Relaxed structures: CaZn2GaAl

In CaZn2GaAl, a fraction x of the Zn atoms was replaced by Cd. Every composition used one cell of 10 atoms with 4 of these sites, and the atoms and the lattice relaxed.

CaZn2GaAl (C2), relaxed in r2SCAN (our DFT code):
{"group": "C2", "cell": {"a": 5.829, "b": 11.097, "c": 4.104, "beta": 134.71}, "sites": [["Al", "2b", 0, 0.2485, 0.5], ["Ca", "2a", 0, 0.9998, 0], ["Ga", "2a", 0, 0.3898, 0], ["Zn", "2a", 0, 0.6119, 0], ["Zn", "2b", 0, 0.751, 0.5]]}

CaZn2GaAl (C2), relaxed in PBEsol (our DFT code):
{"group": "C2", "cell": {"a": 5.784, "b": 11.065, "c": 4.076, "beta": 134.78}, "sites": [["Al", "2b", 0, 0.2482, 0.5], ["Ca", "2a", 0, 0.9999, 0], ["Ga", "2a", 0, 0.3908, 0], ["Zn", "2a", 0, 0.6115, 0], ["Zn", "2b", 0, 0.7506, 0.5]]}

CaZn2GaAl (C2), relaxed in BEEF-vdW (VASP):
{"group": "C2", "cell": {"a": 5.917, "b": 11.308, "c": 4.164, "beta": 134.68}, "sites": [["Al", "2b", 0, 0.2487, 0.5], ["Ca", "2a", 0, 0.9996, 0], ["Ga", "2a", 0, 0.3899, 0], ["Zn", "2a", 0, 0.6115, 0], ["Zn", "2b", 0, 0.7512, 0.5]]}

CaZn2GaAl (C2), relaxed in HSE06 (our DFT code):
{"group": "C2", "cell": {"a": 5.872, "b": 11.29, "c": 4.122, "beta": 134.57}, "sites": [["Al", "2b", 0, 0.249, 0.5], ["Ca", "2a", 0, 0.9989, 0], ["Ga", "2a", 0, 0.3898, 0], ["Zn", "2a", 0, 0.6106, 0], ["Zn", "2b", 0, 0.7527, 0.5]]}

Ca2Zn3CdGa2Al2 (C2), relaxed in PBEsol (our DFT code):
{"group": "C2", "cell": {"a": 5.821, "b": 11.351, "c": 5.864, "beta": 91.05}, "sites": [["Al", "4c", 0.244, 0.2491, 0.7651], ["Ca", "2a", 0, 0.0033, 0], ["Ca", "2b", 0, 0.5079, 0.5], ["Cd", "2b", 0, 0.8878, 0.5], ["Ga", "2a", 0, 0.6064, 0], ["Ga", "2b", 0, 0.117, 0.5], ["Zn", "2a", 0, 0.3911, 0], ["Zn", "4c", 0.243, 0.2432, 0.236]]}

CaZnCdGaAl (C2), relaxed in r2SCAN (our DFT code):
{"group": "C2", "cell": {"a": 5.875, "b": 11.903, "c": 4.127, "beta": 134.61}, "sites": [["Al", "2b", 0, 0.7427, 0.5], ["Ca", "2a", 0, 0.0132, 0], ["Cd", "2a", 0, 0.3911, 0], ["Ga", "2a", 0, 0.6133, 0], ["Zn", "2b", 0, 0.2387, 0.5]]}

CaZnCdGaAl (started in C2), relaxed in PBEsol (our DFT code):
{"group": "Imm2", "cell": {"a": 4.089, "b": 4.146, "c": 11.858}, "sites": [["Al", "2b", 0, 0.5, 0.2434], ["Ca", "2a", 0, 0, 0.0134], ["Cd", "2a", 0, 0, 0.3913], ["Ga", "2a", 0, 0, 0.612], ["Zn", "2b", 0, 0.5, 0.7388]]}

CaZnCdGaAl (C2), relaxed in BEEF-vdW (VASP):
{"group": "C2", "cell": {"a": 5.959, "b": 12.181, "c": 4.181, "beta": 134.54}, "sites": [["Al", "2b", 0, 0.2581, 0.5], ["Ca", "2a", 0, 0.9843, 0], ["Cd", "2a", 0, 0.6088, 0], ["Ga", "2a", 0, 0.3872, 0], ["Zn", "2b", 0, 0.7626, 0.5]]}

CaZnCdGaAl (C2), relaxed in HSE06 (our DFT code):
{"group": "C2", "cell": {"a": 5.91, "b": 12.06, "c": 4.155, "beta": 134.65}, "sites": [["Al", "2a", 0, 0.7417, 0], ["Ca", "2b", 0, 0.0142, 0.5], ["Cd", "2b", 0, 0.3916, 0.5], ["Ga", "2b", 0, 0.6127, 0.5], ["Zn", "2a", 0, 0.2389, 0]]}

Ca2ZnCd3Ga2Al2 (C2), relaxed in PBEsol (our DFT code):
{"group": "C2", "cell": {"a": 5.996, "b": 11.611, "c": 6.026, "beta": 91.27}, "sites": [["Al", "4c", 0.2472, 0.2483, 0.7588], ["Ca", "2a", 0, 0.0023, 0], ["Ca", "2b", 0, 0.5056, 0.5], ["Cd", "2b", 0, 0.8935, 0.5], ["Cd", "4c", 0.2458, 0.2451, 0.2385], ["Ga", "2a", 0, 0.6027, 0], ["Ga", "2b", 0, 0.1139, 0.5], ["Zn", "2a", 0, 0.3932, 0]]}

CaCd2GaAl (C2), relaxed in r2SCAN (our DFT code):
{"group": "C2", "cell": {"a": 6.063, "b": 12.117, "c": 4.247, "beta": 134.44}, "sites": [["Al", "2b", 0, 0.7411, 0.5], ["Ca", "2a", 0, 0.0109, 0], ["Cd", "2a", 0, 0.3946, 0], ["Cd", "2b", 0, 0.2424, 0.5], ["Ga", "2a", 0, 0.61, 0]]}

CaCd2GaAl (C2), relaxed in PBEsol (our DFT code):
{"group": "C2", "cell": {"a": 6.002, "b": 12.063, "c": 4.206, "beta": 134.48}, "sites": [["Al", "2b", 0, 0.7422, 0.5], ["Ca", "2a", 0, 0.0109, 0], ["Cd", "2a", 0, 0.3948, 0], ["Cd", "2b", 0, 0.242, 0.5], ["Ga", "2a", 0, 0.609, 0]]}

CaCd2GaAl (C2), relaxed in BEEF-vdW (VASP):
{"group": "C2", "cell": {"a": 6.148, "b": 12.424, "c": 4.308, "beta": 134.47}, "sites": [["Al", "2b", 0, 0.7393, 0.5], ["Ca", "2a", 0, 0.0131, 0], ["Cd", "2a", 0, 0.395, 0], ["Cd", "2b", 0, 0.2423, 0.5], ["Ga", "2a", 0, 0.6093, 0]]}
